Relaxed structures: TiTaNbC3

One point defect at a time was put into TiTaNbC3: Ti vacancy; Ti-on-Ta antisite. The perfect cell has 30 atoms. Its lattice was held, and the atoms relaxed.

A neutral Ti vacancy in TiTaNbC3 (I4mm), 30-atom cell, relaxed in PBEsol (GPAW):
{"group": "I4", "cell": {"a": 6.966, "c": 13.186}, "sites": [["C", "2a", 0, 0, 0.103], ["C", "2a", 0, 0, 0.4332], ["C", "2a", 0, 0, 0.7645], ["C", "8c", 0.101, 0.7001, 0.2694], ["C", "8c", 0.1011, 0.7001, 0.5975], ["C", "8c", 0.1021, 0.6916, 0.9333], ["Nb", "2a", 0, 0, 0.5934], ["Nb", "8c", 0.0977, 0.7023, 0.0947], ["Ta", "2a", 0, 0, 0.2726], ["Ta", "8c", 0.0978, 0.7024, 0.7711], ["Ti", "8c", 0.1108, 0.698, 0.4339]]}

A neutral Ti-on-Ta antisite in TiTaNbC3 (I4mm), 30-atom cell, relaxed in PBEsol (GPAW):
{"group": "I4", "cell": {"a": 6.966, "c": 13.186}, "sites": [["C", "2a", 0, 0, 0.0322], ["C", "2a", 0, 0, 0.3687], ["C", "2a", 0, 0, 0.6993], ["C", "8c", 0.0991, 0.702, 0.8687], ["C", "8c", 0.0999, 0.7001, 0.1983], ["C", "8c", 0.1001, 0.7001, 0.533], ["Nb", "2a", 0, 0, 0.1973], ["Nb", "8c", 0.0994, 0.7011, 0.6972], ["Ta", "8c", 0.1027, 0.6991, 0.3693], ["Ti", "2a", 0, 0, 0.5331], ["Ti", "2a", 0, 0, 0.8695], ["Ti", "8c", 0.0993, 0.7011, 0.0334]]}
